Relaxed structures: AlBNP

Films of AlBNP with (11-20) faces were cut to different thicknesses. Each has the bulk's composition, and bare surfaces. Indices refer to the conventional cell of the ordered crystal (P3m1). The in-plane lattice was held at the bulk's, and all atoms relaxed.

The (11-20) surface of AlBNP (P3m1), 6.3 Å film, relaxed in r2SCAN:
16
Lattice="5.307 0 0 0 5.4736 0 0 0 17.7621" pbc="T T F"
P 2.202 2.67 6.241
Al 5.216 2.884 6.682
N 4.374 4.49 6.705
B 2.974 4.358 6.803
B 2.876 1.872 8.006
P 2.089 0.044 8.105
Al 4.998 0.062 8.089
N 4.458 1.865 8.06
P 2.089 2.781 9.657
Al 4.998 2.799 9.673
N 4.458 4.602 9.702
B 2.876 4.608 9.756
B 2.974 1.622 10.959
Al 5.216 0.147 11.08
N 4.374 1.753 11.057
P 2.202 5.407 11.522

The (11-20) surface of AlBNP (P3m1), 7.9 Å film, relaxed in r2SCAN:
20
Lattice="5.307 0 0 0 5.4736 0 0 0 19.3495" pbc="T T F"
P 2.215 2.655 6.262
Al 5.225 2.868 6.699
N 4.392 4.479 6.697
B 2.992 4.352 6.784
B 2.878 1.865 8.035
P 2.091 0.045 8.058
Al 5.01 0.046 8.096
N 4.47 1.853 8.097
P 2.111 2.761 9.675
Al 4.996 2.79 9.675
B 2.868 4.601 9.675
N 4.449 4.611 9.675
P 2.091 0.045 11.292
Al 5.01 0.046 11.253
B 2.878 1.865 11.314
N 4.47 1.853 11.253
B 2.992 4.352 12.565
Al 5.225 2.868 12.651
N 4.392 4.479 12.652
P 2.215 2.655 13.088

The (11-20) surface of AlBNP (P3m1), 9.5 Å film, relaxed in r2SCAN:
24
Lattice="5.307 0 0 0 5.4736 0 0 0 20.9368" pbc="T T F"
P 2.227 2.651 6.25
Al 5.239 2.859 6.706
N 4.4 4.467 6.724
B 2.999 4.342 6.797
B 2.89 1.857 8.022
P 2.099 0.04 8.067
Al 5.018 0.039 8.117
N 4.478 1.844 8.099
P 2.108 2.764 9.636
Al 5.005 2.782 9.683
B 2.864 4.597 9.694
N 4.455 4.601 9.708
B 2.864 1.86 11.243
N 4.455 1.864 11.229
P 2.108 0.027 11.301
Al 5.005 0.045 11.254
Al 5.018 2.776 12.82
N 4.478 4.581 12.838
P 2.099 2.776 12.869
B 2.89 4.594 12.914
B 2.999 1.605 14.14
Al 5.239 0.122 14.231
N 4.4 1.73 14.213
P 2.227 5.387 14.686

The (11-20) surface of AlBNP (P3m1), 11.1 Å film, relaxed in r2SCAN:
28
Lattice="5.307 0 0 0 5.4736 0 0 0 22.5242" pbc="T T F"
P 2.236 2.643 6.257
Al 5.249 2.851 6.719
N 4.41 4.46 6.725
B 3.008 4.336 6.793
B 2.895 1.851 8.031
P 2.106 0.034 8.058
Al 5.025 0.032 8.12
N 4.485 1.838 8.115
P 2.113 2.76 9.645
Al 5.008 2.777 9.701
B 2.87 4.592 9.681
N 4.46 4.596 9.709
P 2.101 0.033 11.262
Al 5.01 0.04 11.262
B 2.858 1.86 11.262
N 4.46 1.859 11.262
Al 5.008 2.777 12.824
B 2.87 4.592 12.843
N 4.46 4.596 12.815
P 2.113 2.76 12.88
Al 5.025 0.032 14.404
N 4.485 1.838 14.409
P 2.106 0.034 14.466
B 2.895 1.851 14.494
B 3.008 4.336 15.731
Al 5.249 2.851 15.805
N 4.41 4.46 15.799
P 2.236 2.643 16.267
